Relaxed structures: Ta3Nb5N8

A uniaxial stress strained Ta3Nb5N8 along [001]. Positive strain is tensile. Indices refer to the conventional cell of the ordered crystal (Imm2). On the hexagonal axes of the simpler crystal in which Nb and Ta aren't told apart, [001] is of the type <10-10>. The atoms and the rest of the lattice relaxed, so that the only stress is the imposed one.

Ta3Nb5N8 (Imm2), -2.4% uniaxial strain along [001], relaxed in PBE (VASP):
{"group": "Imm2", "cell": {"a": 3.001, "b": 22.461, "c": 5.033}, "sites": [["N", "4d", 0, 0.0629, 0.9961], ["N", "4d", 0, 0.1872, 0.9977], ["N", "4d", 0, 0.3124, 0.0021], ["N", "4d", 0, 0.4378, 0.004], ["Nb", "2b", 0, 0.5, 0.6643], ["Nb", "4d", 0, 0.125, 0.3358], ["Nb", "4d", 0, 0.2503, 0.665], ["Ta", "2a", 0, 0, 0.6658], ["Ta", "4d", 0, 0.3747, 0.3342]]}

Ta3Nb5N8 (Imm2), -1.2% uniaxial strain along [001], relaxed in PBE (VASP):
{"group": "Imm2", "cell": {"a": 2.99, "b": 22.411, "c": 5.095}, "sites": [["N", "4d", 0, 0.0629, 0.9958], ["N", "4d", 0, 0.1872, 0.9976], ["N", "4d", 0, 0.3124, 0.0023], ["N", "4d", 0, 0.4378, 0.0043], ["Nb", "2b", 0, 0.5, 0.6651], ["Nb", "4d", 0, 0.125, 0.335], ["Nb", "4d", 0, 0.2504, 0.666], ["Ta", "2a", 0, 0, 0.6669], ["Ta", "4d", 0, 0.3746, 0.333]]}

Ta3Nb5N8 (Imm2), +1.2% uniaxial strain along [001], relaxed in PBE (VASP):
{"group": "Imm2", "cell": {"a": 2.969, "b": 22.308, "c": 5.219}, "sites": [["N", "4d", 0, 0.0629, 0.9951], ["N", "4d", 0, 0.1872, 0.9974], ["N", "4d", 0, 0.3124, 0.0027], ["N", "4d", 0, 0.4378, 0.0048], ["Nb", "2b", 0, 0.5, 0.666], ["Nb", "4d", 0, 0.125, 0.3339], ["Nb", "4d", 0, 0.2505, 0.6675], ["Ta", "2a", 0, 0, 0.6683], ["Ta", "4d", 0, 0.3746, 0.3314]]}

Ta3Nb5N8 (Imm2), +2.4% uniaxial strain along [001], relaxed in PBE (VASP):
{"group": "Imm2", "cell": {"a": 2.959, "b": 22.258, "c": 5.281}, "sites": [["N", "4d", 0, 0.0629, 0.9948], ["N", "4d", 0, 0.1872, 0.9974], ["N", "4d", 0, 0.3125, 0.0029], ["N", "4d", 0, 0.4378, 0.005], ["Nb", "2b", 0, 0.5, 0.6661], ["Nb", "4d", 0, 0.1249, 0.3337], ["Nb", "4d", 0, 0.2505, 0.6679], ["Ta", "2a", 0, 0, 0.6688], ["Ta", "4d", 0, 0.3745, 0.3309]]}

Ta3Nb5N8 (Imm2), +2.4% uniaxial strain along [001], other dimensions held, relaxed in PBE (VASP):
{"group": "Imm2", "cell": {"a": 2.979, "b": 22.362, "c": 5.281}, "sites": [["N", "4d", 0, 0.0629, 0.9946], ["N", "4d", 0, 0.1871, 0.9972], ["N", "4d", 0, 0.3125, 0.003], ["N", "4d", 0, 0.4378, 0.0052], ["Nb", "2b", 0, 0.5, 0.6658], ["Nb", "4d", 0, 0.1249, 0.3341], ["Nb", "4d", 0, 0.2505, 0.6675], ["Ta", "2a", 0, 0, 0.6685], ["Ta", "4d", 0, 0.3745, 0.3313]]}
